Relaxed structures: Y3N2

Films of Y3N2 with (11-20) faces were cut to different thicknesses. Each has the bulk's composition, and bare surfaces. The in-plane lattice was held at the bulk's, and all atoms relaxed.

The (11-20) surface of Y3N2 (R-3m), 3.5 Å film, relaxed in r2SCAN:
10
Lattice="9.0167 -0.0051 0 -1.3458 5.8892 0 0 0 14.7264" pbc="T T F"
Y 2.649 0.764 6.436
Y 5.022 5.12 6.436
Y -0.673 2.945 6.517
N 7.225 1.041 7.269
N 0.446 4.843 7.269
N 1.119 1.898 7.458
N 6.552 3.986 7.458
Y 0 0 8.209
Y 5.695 2.176 8.29
Y 1.976 3.709 8.29

The (11-20) surface of Y3N2 (R-3m), 3.5 Å film, relaxed in PBEsol:
10
Lattice="8.9497 0.0004 0 -1.3323 5.8299 0 0 0 14.7264" pbc="T T F"
Y 2.644 0.784 6.45
Y 4.974 5.047 6.45
Y -0.666 2.915 6.525
N 7.172 1.024 7.251
N 0.445 4.806 7.251
N 1.111 1.891 7.475
N 6.506 3.939 7.475
Y 0 0 8.201
Y 5.64 2.132 8.277
Y 1.978 3.699 8.277

The (11-20) surface of Y3N2 (R-3m), 5.2 Å film, relaxed in r2SCAN:
15
Lattice="9.0167 -0.0051 0 -1.3458 5.8892 0 0 0 16.4528" pbc="T T F"
Y 2.464 1.108 6.374
Y 5.207 4.776 6.374
Y -0.673 2.945 6.5
N 7.313 0.815 6.72
N 0.358 5.069 6.72
Y 0 0 8.226
Y 5.804 1.614 8.226
N 0.924 2.173 8.226
N 6.747 3.711 8.226
Y 1.867 4.27 8.226
N 7.313 0.815 9.733
N 0.358 5.069 9.733
Y -0.673 2.945 9.953
Y 2.464 1.108 10.079
Y 5.207 4.776 10.079

The (11-20) surface of Y3N2 (R-3m), 5.2 Å film, relaxed in PBEsol:
15
Lattice="8.9497 0.0004 0 -1.3323 5.8299 0 0 0 16.4528" pbc="T T F"
Y 2.423 1.17 6.456
Y -0.666 2.915 6.538
Y 5.195 4.66 6.456
N 7.261 0.786 6.718
N 0.356 5.044 6.718
Y 0 0 8.226
Y 5.774 1.55 8.226
N 0.927 2.164 8.226
N 6.69 3.666 8.226
Y 1.844 4.28 8.226
N 7.261 0.786 9.734
N 0.356 5.044 9.734
Y -0.666 2.915 9.915
Y 2.423 1.17 9.997
Y 5.195 4.66 9.997

The (11-20) surface of Y3N2 (R-3m), 6.9 Å film, relaxed in r2SCAN:
20
Lattice="9.0167 -0.0051 0 -1.3458 5.8892 0 0 0 18.1792" pbc="T T F"
Y 2.44 1.168 6.406
Y 5.231 4.716 6.406
Y -0.673 2.945 6.553
N 7.339 0.79 6.89
N 0.332 5.094 6.89
N 1.007 2.159 7.961
N 6.663 3.725 7.961
Y 0 0 8.217
Y 5.743 1.573 8.207
Y 1.928 4.311 8.207
Y 2.601 1.367 9.972
Y -0.673 2.945 9.962
Y 5.07 4.518 9.972
N 7.336 0.78 10.219
N 0.335 5.104 10.219
N 1.005 2.149 11.289
N 6.666 3.735 11.289
Y 0 0 11.626
Y 5.904 1.771 11.774
Y 1.767 4.113 11.774

The (11-20) surface of Y3N2 (R-3m), 6.9 Å film, relaxed in PBEsol:
20
Lattice="8.9497 0.0004 0 -1.3323 5.8299 0 0 0 18.1792" pbc="T T F"
Y 2.421 1.197 6.463
Y 5.197 4.633 6.463
Y -0.666 2.915 6.609
N 7.285 0.769 6.862
N 0.332 5.061 6.862
N 1.001 2.162 8.012
N 6.616 3.668 8.012
Y 0 0 8.227
Y 5.733 1.506 8.238
Y 1.885 4.325 8.238
Y 2.551 1.41 9.942
Y 5.067 4.421 9.942
Y -0.666 2.915 9.952
N 7.282 0.753 10.167
N 0.335 5.077 10.167
N 0.998 2.146 11.317
N 6.619 3.684 11.317
Y 0 0 11.57
Y 5.863 1.718 11.716
Y 1.755 4.112 11.716
